Relaxed structures: Au4Sn2BiSb

In Au4Sn2BiSb, every Au atom was replaced by Cu, Pd or Ag. Each began in the structure of Au4Sn2BiSb, and the atoms and the lattice relaxed within its symmetry.

Au4Sn2BiSb (I-4m2), relaxed in r2SCAN (VASP):
{"group": "I-4m2", "cell": {"a": 5.759, "c": 11.456}, "sites": [["Au", "4e", 0, 0, 0.2572], ["Au", "4f", 0, 0.5, 0.5027], ["Bi", "2a", 0, 0, 0], ["Sb", "2c", 0, 0.5, 0.25], ["Sn", "2b", 0, 0, 0.5], ["Sn", "2d", 0, 0.5, 0.75]]}

Au4Sn2BiSb (I-4m2), relaxed in rMS-RPBEl (VASP):
{"group": "I-4m2", "cell": {"a": 5.736, "c": 11.415}, "sites": [["Au", "4e", 0, 0, 0.2571], ["Au", "4f", 0, 0.5, 0.502], ["Bi", "2a", 0, 0, 0], ["Sb", "2c", 0, 0.5, 0.25], ["Sn", "2b", 0, 0, 0.5], ["Sn", "2d", 0, 0.5, 0.75]]}

Cu4Sn2BiSb (F222), unstable to distortion according to a learned potential, relaxed in r2SCAN (VASP):
{"group": "F222", "cell": {"a": 7.67, "b": 7.731, "c": 10.839}, "sites": [["Bi", "4a", 0, 0, 0], ["Cu", "8g", 0, 0, 0.2571], ["Cu", "8h", 0.25, 0.25, 0.0008], ["Sb", "4d", 0.25, 0.25, 0.75], ["Sn", "4b", 0, 0, 0.5], ["Sn", "4c", 0.25, 0.25, 0.25]]}

Pd4Sn2BiSb (F222), unstable to distortion according to a learned potential, relaxed in r2SCAN (VASP):
{"group": "F222", "cell": {"a": 7.239, "b": 8.434, "c": 11.137}, "sites": [["Bi", "4a", 0, 0, 0], ["Pd", "8g", 0, 0, 0.261], ["Pd", "8h", 0.25, 0.25, 0.505], ["Sb", "4c", 0.25, 0.25, 0.25], ["Sn", "4b", 0, 0, 0.5], ["Sn", "4d", 0.25, 0.25, 0.75]]}

Pd4Sn2BiSb (I-4m2), held on the lattice of Au4Sn2BiSb, relaxed in PBEsol (GPAW):
{"group": "I-4m2", "cell": {"a": 5.711, "c": 11.37}, "sites": [["Bi", "2a", 0, 0, 0], ["Pd", "4e", 0, 0, 0.2623], ["Pd", "4f", 0, 0.5, 0.5062], ["Sb", "2c", 0, 0.5, 0.25], ["Sn", "2b", 0, 0, 0.5], ["Sn", "2d", 0, 0.5, 0.75]]}

Pd4Sn2BiSb (I-4m2), held on the lattice of Au4Sn2BiSb, relaxed in r2SCAN (VASP):
{"group": "I-4m2", "cell": {"a": 5.758, "c": 11.455}, "sites": [["Bi", "2a", 0, 0, 0], ["Pd", "4e", 0, 0, 0.2632], ["Pd", "4f", 0, 0.5, 0.508], ["Sb", "2c", 0, 0.5, 0.25], ["Sn", "2b", 0, 0, 0.5], ["Sn", "2d", 0, 0.5, 0.75]]}
